Relaxed structures: Fe3Co2Ni2

Films of Fe3Co2Ni2 with (11-20) faces were cut to different thicknesses. Each has the bulk's composition, and bare surfaces. The in-plane lattice was held at the bulk's, and all atoms relaxed.

The (11-20) surface of Fe3Co2Ni2 (R3m), 3.7 Å film, spin-polarized, relaxed in r2SCAN:
21
Lattice="14.6378 0.0126 0 -0.4285 4.298 0 0 0 15.4668" pbc="T T F"
Fe 8.257 1.299 6.491
Fe 5.956 3.13 6.496
Co 10.457 0.018 6.634
Fe 14.387 2.069 6.556
Ni 12.195 3.204 6.617
Ni 3.743 4.285 6.605
Co 2.011 1.102 6.65
Fe 6.19 0.927 7.733
Ni 12.435 1.078 7.733
Co 10.214 2.123 7.733
Ni 4.044 2.168 7.733
Co 1.816 3.236 7.733
Fe 8.008 3.474 7.733
Fe -0.416 4.195 7.733
Co 10.457 0.018 8.833
Co 2.011 1.102 8.816
Ni 12.195 3.204 8.85
Fe 14.387 2.069 8.911
Ni 3.743 4.285 8.861
Fe 8.257 1.299 8.976
Fe 5.956 3.13 8.97

The (11-20) surface of Fe3Co2Ni2 (R3m), 3.7 Å film, spin-polarized, relaxed in PBEsol:
21
Lattice="14.3486 0.0018 0 -0.4232 4.2445 0 0 0 15.4668" pbc="T T F"
Fe 8.104 1.25 6.489
Fe 5.831 3.063 6.493
Co 10.232 0.038 6.636
Co 1.965 1.07 6.642
Fe 14.122 2.072 6.562
Ni 11.948 3.18 6.599
Ni 3.688 4.205 6.595
Fe 6.088 0.904 7.733
Ni 12.182 1.075 7.733
Ni 3.953 2.099 7.733
Co 10.005 2.134 7.733
Co 1.778 3.176 7.733
Fe 7.823 3.389 7.733
Fe 13.921 4.175 7.733
Co 10.232 0.038 8.831
Co 1.965 1.07 8.825
Fe 14.122 2.072 8.904
Ni 11.948 3.18 8.868
Ni 3.688 4.205 8.872
Fe 8.104 1.25 8.977
Fe 5.831 3.063 8.974

The (11-20) surface of Fe3Co2Ni2 (R3m), 4.9 Å film, spin-polarized, relaxed in r2SCAN:
28
Lattice="14.6378 0.0126 0 -0.4285 4.298 0 0 0 16.7001" pbc="T T F"
Fe 8.26 1.37 6.42
Fe 5.929 3.127 6.407
Fe 14.387 2.046 6.472
Ni 4.17 0.039 6.649
Co 1.982 1.123 6.737
Ni 12.187 3.152 6.689
Co 10.027 4.279 6.665
Fe 6.197 0.964 7.645
Ni 12.466 1.015 7.632
Ni 4.036 2.192 7.636
Fe 7.98 3.525 7.636
Co 10.221 2.086 7.682
Co 1.823 3.26 7.658
Fe 14.223 4.158 7.684
Co 2.037 1.111 9.042
Fe 14.437 2.009 9.016
Co 10.007 4.235 9.018
Ni 4.25 0.043 9.064
Fe 8.194 1.376 9.065
Fe 5.983 3.113 9.055
Ni 12.251 3.164 9.068
Ni 12.401 1.003 10.011
Co 10.242 2.13 10.035
Co 1.768 3.272 9.963
Ni 3.956 2.188 10.051
Fe 14.173 4.195 10.228
Fe 6.144 0.978 10.293
Fe 8.046 3.519 10.28

The (11-20) surface of Fe3Co2Ni2 (R3m), 4.9 Å film, spin-polarized, relaxed in PBEsol:
28
Lattice="14.3486 0.0018 0 -0.4232 4.2445 0 0 0 16.7001" pbc="T T F"
Fe 8.072 1.178 6.45
Fe 5.839 3.029 6.446
Fe 14.139 2.08 6.53
Ni 3.683 4.194 6.63
Co 10.24 0.085 6.695
Co 1.965 1.089 6.701
Ni 11.958 3.213 6.656
Fe 6.071 0.881 7.671
Ni 12.202 1.106 7.655
Ni 3.941 2.083 7.663
Co 10.001 2.189 7.676
Co 1.75 3.199 7.669
Fe 7.833 3.331 7.653
Fe 13.919 4.192 7.693
Co 10.213 0.066 9.024
Co 1.962 1.077 9.032
Fe 8.045 1.209 9.047
Fe 14.131 2.07 9.008
Fe 5.86 3.003 9.029
Ni 11.991 3.228 9.045
Ni 3.73 4.205 9.038
Ni 12.17 1.09 10.044
Co 10.029 2.208 10.005
Co 1.753 3.211 9.999
Ni 3.895 2.072 10.07
Fe 13.927 4.202 10.17
Fe 6.051 0.906 10.254
Fe 7.86 3.3 10.251

The (11-20) surface of Fe3Co2Ni2 (R3m), 6.2 Å film, spin-polarized, relaxed in r2SCAN:
35
Lattice="14.6378 0.0126 0 -0.4285 4.298 0 0 0 17.9335" pbc="T T F"
Fe 8.239 1.176 6.386
Fe 14.378 2.072 6.423
Fe 5.9 3.072 6.401
Ni 12.194 3.264 6.63
Ni 3.709 4.292 6.63
Co 10.448 0.127 6.699
Co 1.963 1.153 6.697
Fe 6.184 0.879 7.615
Fe 8.001 3.322 7.601
Fe 14.211 4.172 7.627
Ni 12.477 1.144 7.695
Ni 4.003 2.162 7.688
Co 10.264 2.247 7.724
Co 1.794 3.273 7.72
Co 10.521 0.094 8.967
Co 2.05 1.111 8.967
Fe 8.258 1.188 8.967
Fe -0.179 2.024 8.967
Fe 5.953 3.041 8.967
Ni 12.268 3.284 8.967
Ni 3.792 4.3 8.967
Ni 12.477 1.144 10.239
Ni 4.003 2.162 10.245
Co 10.264 2.247 10.21
Co 1.794 3.273 10.214
Fe 6.184 0.879 10.318
Fe 8.001 3.322 10.333
Fe 14.211 4.172 10.307
Co 10.448 0.127 11.235
Co 1.963 1.153 11.236
Ni 12.194 3.264 11.303
Ni 3.709 4.292 11.303
Fe 8.239 1.176 11.548
Fe 14.378 2.072 11.511
Fe 5.9 3.072 11.533

The (11-20) surface of Fe3Co2Ni2 (R3m), 6.2 Å film, spin-polarized, relaxed in PBEsol:
35
Lattice="14.3486 0.0018 0 -0.4232 4.2445 0 0 0 17.9335" pbc="T T F"
Fe 8.083 1.2 6.408
Fe 5.83 3.011 6.418
Fe 14.128 2.098 6.507
Ni 11.951 3.228 6.625
Ni 3.661 4.162 6.618
Co 10.237 0.129 6.677
Co 1.938 1.07 6.682
Fe 6.074 0.851 7.634
Fe 7.842 3.34 7.633
Ni 12.206 1.124 7.702
Ni 3.94 2.058 7.69
Co 10.021 2.224 7.713
Co 1.754 3.173 7.716
Fe 13.921 4.187 7.671
Co 10.24 0.108 8.967
Co 1.991 1.056 8.967
Fe 8.073 1.237 8.967
Fe 14.14 2.067 8.967
Fe 5.84 2.98 8.967
Ni 11.978 3.23 8.967
Ni 3.712 4.167 8.967
Ni 12.206 1.124 10.231
Ni 3.94 2.058 10.243
Co 10.021 2.224 10.221
Co 1.754 3.173 10.217
Fe 6.074 0.851 10.3
Fe 7.842 3.34 10.3
Fe 13.921 4.187 10.263
Co 10.237 0.129 11.257
Co 1.938 1.07 11.251
Ni 11.951 3.228 11.309
Ni 3.661 4.162 11.315
Fe 14.128 2.098 11.427
Fe 8.083 1.2 11.525
Fe 5.83 3.011 11.515
